Monoclinic Na2LiFeF6 from first principles

The starting structure is that of Na2LiAlF6 (P21/c), with Al replaced by Fe.

VASP relaxed the atoms and the lattice in PBE+U, with PBE PAW potentials (Li_sv, F, Na_pv, Fe_pv), a 520 eV cutoff, Gaussian smearing of 0.05 eV, U = 5.3 eV on Fe d and 5×4×3 k-points along the computed cell's own vectors. r2SCAN was run once at that geometry, with no U, from the same starting spins. The spins are collinear and spin–orbit coupling is left out, so no moment has an orbital part. An atom's moment is the part within a sphere round it, so the atoms' moments needn't add up to the cell's. In a test, such moments on V to Ni lay typically 0.2 to 0.4 μB from measured ordered moments. In a test, a search of spin orders like the one below ended with antiparallel spins for three in four known antiferromagnets, and with parallel ones for seven in eight ferromagnets.

Computing times, on virtual CPUs of a shared server
Method | k-points | Work | Runs | Total CPU time
PBE+U (VASP) | 5×4×3 | 1 cell of 20 atoms, relaxed | 3 | 56 min
r2SCAN (VASP) | 5×4×3 | 1 cell of 20 atoms, fixed geometry | 1 | 52 min
A total includes any relaxation, mostly from another method's geometry, and further runs for band edges, spin states, other properties or references, whose cells and meshes can differ.

The PBE+U formation energy is against the pure elements, each relaxed by the same method but with no U on Fe. It includes the fitted corrections of Wang et al. (2021) that the Materials Project uses: −0.462 eV for each F and −2.256 eV for each Fe. In a test on known compounds, such values lay typically 0.05 eV per atom from measured enthalpies, and over 0.18 in one case of ten. It doesn't show whether the crystal is stable against other compounds.

The crystal is monoclinic, P21/c (No. 14), with a = 5.420 Å, b = 5.588 Å, c = 9.437 Å, β = 124.7°. These and the sites are of the conventional cell, and the computed one has 20 atoms.

Element | Site | Position | Spin moment in PBE+U (μB) | Spin moment in r2SCAN (μB)
Li | 2c | 0, 0, 1/2 | 0.00 | 0.00
F | 4e | 0.3542, 0.4676, 0.2575 | 0.08 | 0.10
F | 4e | 0.1613, 0.3027, 0.4521 | 0.08 | 0.10
F | 4e | 0.7455, 0.2875, 0.0529 | 0.08 | 0.10
Na | 4e | 0.2339, 0.0531, 0.2486 | 0.00 | 0.00
Fe | 2b | 1/2, 0, 0 | 4.42 | 4.28

Net spin moment of the 20-atom cell: PBE+U gives 10.00 μB, r2SCAN gives 10.00 μB
Formation energy: PBE+U gives −2.946 eV/atom
Volume: PBE+U gives 11.75 Å³ per atom

In PBE+U the state given has parallel spins, and a gap at the computed k-points. Its spins started with sizes of 5 μB on Fe. The crystal was first relaxed from a start with parallel spins, and one other pattern of signs was then tried at that geometry. The first state is the one given. The other had antiparallel spins that cancel, and lay within 1 meV per atom of Fe of it, above or below. So small a difference leaves the true order open. The relaxation kept the symmetry of the atoms and their starting spins. Any distortions of under 0.02 Å were then averaged out.